Relaxed structures: Nb4MoSi3C8

Biaxial strain was applied to Nb4MoSi3C8 in the (0001) plane. Positive strain is tensile. Indices refer to the conventional cell of the ordered crystal (P3m1). The atoms and the rest of the lattice relaxed, so that the only stress is the imposed one.

Nb4MoSi3C8 (P3m1), relaxed in r2SCAN (VASP):
{"group": "P3m1", "cell": {"a": 3.222, "c": 22.411}, "sites": [["C", "1a", 0, 0, 0.3637], ["C", "1a", 0, 0, 0.8745], ["C", "1b", "1/3", "2/3", 0.0067], ["C", "1b", "1/3", "2/3", 0.2532], ["C", "1b", "1/3", "2/3", 0.4985], ["C", "1b", "1/3", "2/3", 0.7637], ["C", "1c", "2/3", "1/3", 0.1178], ["C", "1c", "2/3", "1/3", 0.6309], ["Mo", "1a", 0, 0, 0.9691], ["Nb", "1a", 0, 0, 0.4621], ["Nb", "1b", "1/3", "2/3", 0.5928], ["Nb", "1c", "2/3", "1/3", 0.2145], ["Nb", "1c", "2/3", "1/3", 0.7222], ["Si", "1b", "1/3", "2/3", 0.0931], ["Si", "1b", "1/3", "2/3", 0.34], ["Si", "1b", "1/3", "2/3", 0.8491]]}

Nb4MoSi3C8 (P3m1), -1.6% biaxial strain in the (0001) plane, relaxed in r2SCAN (VASP):
{"group": "P3m1", "cell": {"a": 3.17, "c": 22.644}, "sites": [["C", "1a", 0, 0, 0.3633], ["C", "1a", 0, 0, 0.8746], ["C", "1b", "1/3", "2/3", 0.0074], ["C", "1b", "1/3", "2/3", 0.2539], ["C", "1b", "1/3", "2/3", 0.499], ["C", "1b", "1/3", "2/3", 0.7649], ["C", "1c", "2/3", "1/3", 0.1175], ["C", "1c", "2/3", "1/3", 0.6319], ["Mo", "1a", 0, 0, 0.9687], ["Nb", "1a", 0, 0, 0.4608], ["Nb", "1b", "1/3", "2/3", 0.5922], ["Nb", "1c", "2/3", "1/3", 0.2136], ["Nb", "1c", "2/3", "1/3", 0.7222], ["Si", "1b", "1/3", "2/3", 0.093], ["Si", "1b", "1/3", "2/3", 0.3395], ["Si", "1b", "1/3", "2/3", 0.8494]]}

Nb4MoSi3C8 (P3m1), -1.6% biaxial strain in the (0001) plane, relaxed in PBEsol (VASP):
{"group": "P3m1", "cell": {"a": 3.151, "c": 22.598}, "sites": [["C", "1a", 0, 0, 0.3637], ["C", "1a", 0, 0, 0.8751], ["C", "1b", "1/3", "2/3", 0.0074], ["C", "1b", "1/3", "2/3", 0.254], ["C", "1b", "1/3", "2/3", 0.4994], ["C", "1b", "1/3", "2/3", 0.765], ["C", "1c", "2/3", "1/3", 0.1177], ["C", "1c", "2/3", "1/3", 0.6317], ["Mo", "1a", 0, 0, 0.9683], ["Nb", "1a", 0, 0, 0.4603], ["Nb", "1b", "1/3", "2/3", 0.5919], ["Nb", "1c", "2/3", "1/3", 0.2132], ["Nb", "1c", "2/3", "1/3", 0.7218], ["Si", "1b", "1/3", "2/3", 0.0933], ["Si", "1b", "1/3", "2/3", 0.3399], ["Si", "1b", "1/3", "2/3", 0.8496]]}

Nb4MoSi3C8 (P3m1), -0.8% biaxial strain in the (0001) plane, relaxed in r2SCAN (VASP):
{"group": "P3m1", "cell": {"a": 3.196, "c": 22.528}, "sites": [["C", "1a", 0, 0, 0.3635], ["C", "1a", 0, 0, 0.8746], ["C", "1b", "1/3", "2/3", 0.0071], ["C", "1b", "1/3", "2/3", 0.2536], ["C", "1b", "1/3", "2/3", 0.4987], ["C", "1b", "1/3", "2/3", 0.7643], ["C", "1c", "2/3", "1/3", 0.1176], ["C", "1c", "2/3", "1/3", 0.6314], ["Mo", "1a", 0, 0, 0.9689], ["Nb", "1a", 0, 0, 0.4614], ["Nb", "1b", "1/3", "2/3", 0.5925], ["Nb", "1c", "2/3", "1/3", 0.214], ["Nb", "1c", "2/3", "1/3", 0.7222], ["Si", "1b", "1/3", "2/3", 0.093], ["Si", "1b", "1/3", "2/3", 0.3398], ["Si", "1b", "1/3", "2/3", 0.8493]]}

Nb4MoSi3C8 (P3m1), -0.8% biaxial strain in the (0001) plane, relaxed in PBEsol (VASP):
{"group": "P3m1", "cell": {"a": 3.176, "c": 22.476}, "sites": [["C", "1a", 0, 0, 0.3639], ["C", "1a", 0, 0, 0.8749], ["C", "1b", "1/3", "2/3", 0.007], ["C", "1b", "1/3", "2/3", 0.2537], ["C", "1b", "1/3", "2/3", 0.4991], ["C", "1b", "1/3", "2/3", 0.7643], ["C", "1c", "2/3", "1/3", 0.1178], ["C", "1c", "2/3", "1/3", 0.6311], ["Mo", "1a", 0, 0, 0.9685], ["Nb", "1a", 0, 0, 0.461], ["Nb", "1b", "1/3", "2/3", 0.5923], ["Nb", "1c", "2/3", "1/3", 0.2137], ["Nb", "1c", "2/3", "1/3", 0.7217], ["Si", "1b", "1/3", "2/3", 0.0934], ["Si", "1b", "1/3", "2/3", 0.3402], ["Si", "1b", "1/3", "2/3", 0.8494]]}

Nb4MoSi3C8 (P3m1), +0.8% biaxial strain in the (0001) plane, relaxed in r2SCAN (VASP):
{"group": "P3m1", "cell": {"a": 3.248, "c": 22.293}, "sites": [["C", "1a", 0, 0, 0.364], ["C", "1a", 0, 0, 0.8745], ["C", "1b", "1/3", "2/3", 0.0064], ["C", "1b", "1/3", "2/3", 0.2529], ["C", "1b", "1/3", "2/3", 0.4983], ["C", "1b", "1/3", "2/3", 0.7631], ["C", "1c", "2/3", "1/3", 0.1179], ["C", "1c", "2/3", "1/3", 0.6304], ["Mo", "1a", 0, 0, 0.9693], ["Nb", "1a", 0, 0, 0.4627], ["Nb", "1b", "1/3", "2/3", 0.5932], ["Nb", "1c", "2/3", "1/3", 0.2149], ["Nb", "1c", "2/3", "1/3", 0.7222], ["Si", "1b", "1/3", "2/3", 0.0931], ["Si", "1b", "1/3", "2/3", 0.3402], ["Si", "1b", "1/3", "2/3", 0.8489]]}

Nb4MoSi3C8 (P3m1), +0.8% biaxial strain in the (0001) plane, relaxed in PBEsol (VASP):
{"group": "P3m1", "cell": {"a": 3.227, "c": 22.226}, "sites": [["C", "1a", 0, 0, 0.3644], ["C", "1a", 0, 0, 0.8747], ["C", "1b", "1/3", "2/3", 0.0062], ["C", "1b", "1/3", "2/3", 0.2531], ["C", "1b", "1/3", "2/3", 0.4986], ["C", "1b", "1/3", "2/3", 0.763], ["C", "1c", "2/3", "1/3", 0.1181], ["C", "1c", "2/3", "1/3", 0.6299], ["Mo", "1a", 0, 0, 0.9689], ["Nb", "1a", 0, 0, 0.4624], ["Nb", "1b", "1/3", "2/3", 0.593], ["Nb", "1c", "2/3", "1/3", 0.2147], ["Nb", "1c", "2/3", "1/3", 0.7216], ["Si", "1b", "1/3", "2/3", 0.0935], ["Si", "1b", "1/3", "2/3", 0.3408], ["Si", "1b", "1/3", "2/3", 0.849]]}

Nb4MoSi3C8 (P3m1), +1.6% biaxial strain in the (0001) plane, relaxed in r2SCAN (VASP):
{"group": "P3m1", "cell": {"a": 3.274, "c": 22.174}, "sites": [["C", "1a", 0, 0, 0.3642], ["C", "1a", 0, 0, 0.8745], ["C", "1b", "1/3", "2/3", 0.006], ["C", "1b", "1/3", "2/3", 0.2526], ["C", "1b", "1/3", "2/3", 0.4981], ["C", "1b", "1/3", "2/3", 0.7625], ["C", "1c", "2/3", "1/3", 0.1181], ["C", "1c", "2/3", "1/3", 0.6299], ["Mo", "1a", 0, 0, 0.9695], ["Nb", "1a", 0, 0, 0.4633], ["Nb", "1b", "1/3", "2/3", 0.5936], ["Nb", "1c", "2/3", "1/3", 0.2153], ["Nb", "1c", "2/3", "1/3", 0.7222], ["Si", "1b", "1/3", "2/3", 0.093], ["Si", "1b", "1/3", "2/3", 0.3404], ["Si", "1b", "1/3", "2/3", 0.8487]]}

Nb4MoSi3C8 (P3m1), +1.6% biaxial strain in the (0001) plane, relaxed in PBEsol (VASP):
{"group": "P3m1", "cell": {"a": 3.253, "c": 22.099}, "sites": [["C", "1a", 0, 0, 0.3646], ["C", "1a", 0, 0, 0.8747], ["C", "1b", "1/3", "2/3", 0.0058], ["C", "1b", "1/3", "2/3", 0.2527], ["C", "1b", "1/3", "2/3", 0.4985], ["C", "1b", "1/3", "2/3", 0.7623], ["C", "1c", "2/3", "1/3", 0.1182], ["C", "1c", "2/3", "1/3", 0.6294], ["Mo", "1a", 0, 0, 0.9692], ["Nb", "1a", 0, 0, 0.4631], ["Nb", "1b", "1/3", "2/3", 0.5935], ["Nb", "1c", "2/3", "1/3", 0.2151], ["Nb", "1c", "2/3", "1/3", 0.7217], ["Si", "1b", "1/3", "2/3", 0.0934], ["Si", "1b", "1/3", "2/3", 0.341], ["Si", "1b", "1/3", "2/3", 0.8488]]}

Nb4MoSi3C8 (P3m1), +1.6% biaxial strain in the (0001) plane, other dimensions held, relaxed in r2SCAN (VASP):
{"group": "P3m1", "cell": {"a": 3.274, "c": 22.41}, "sites": [["C", "1a", 0, 0, 0.3644], ["C", "1a", 0, 0, 0.8745], ["C", "1b", "1/3", "2/3", 0.006], ["C", "1b", "1/3", "2/3", 0.2527], ["C", "1b", "1/3", "2/3", 0.4984], ["C", "1b", "1/3", "2/3", 0.7627], ["C", "1c", "2/3", "1/3", 0.1181], ["C", "1c", "2/3", "1/3", 0.6302], ["Mo", "1a", 0, 0, 0.9693], ["Nb", "1a", 0, 0, 0.4633], ["Nb", "1b", "1/3", "2/3", 0.5935], ["Nb", "1c", "2/3", "1/3", 0.2151], ["Nb", "1c", "2/3", "1/3", 0.722], ["Si", "1b", "1/3", "2/3", 0.0929], ["Si", "1b", "1/3", "2/3", 0.3403], ["Si", "1b", "1/3", "2/3", 0.8486]]}

Nb4MoSi3C8 (P3m1), +1.6% biaxial strain in the (0001) plane, other dimensions held, relaxed in PBEsol (VASP):
{"group": "P3m1", "cell": {"a": 3.253, "c": 22.351}, "sites": [["C", "1a", 0, 0, 0.3648], ["C", "1a", 0, 0, 0.8748], ["C", "1b", "1/3", "2/3", 0.0058], ["C", "1b", "1/3", "2/3", 0.2529], ["C", "1b", "1/3", "2/3", 0.4987], ["C", "1b", "1/3", "2/3", 0.7625], ["C", "1c", "2/3", "1/3", 0.1183], ["C", "1c", "2/3", "1/3", 0.6298], ["Mo", "1a", 0, 0, 0.9689], ["Nb", "1a", 0, 0, 0.463], ["Nb", "1b", "1/3", "2/3", 0.5933], ["Nb", "1c", "2/3", "1/3", 0.2149], ["Nb", "1c", "2/3", "1/3", 0.7215], ["Si", "1b", "1/3", "2/3", 0.0933], ["Si", "1b", "1/3", "2/3", 0.3409], ["Si", "1b", "1/3", "2/3", 0.8487]]}
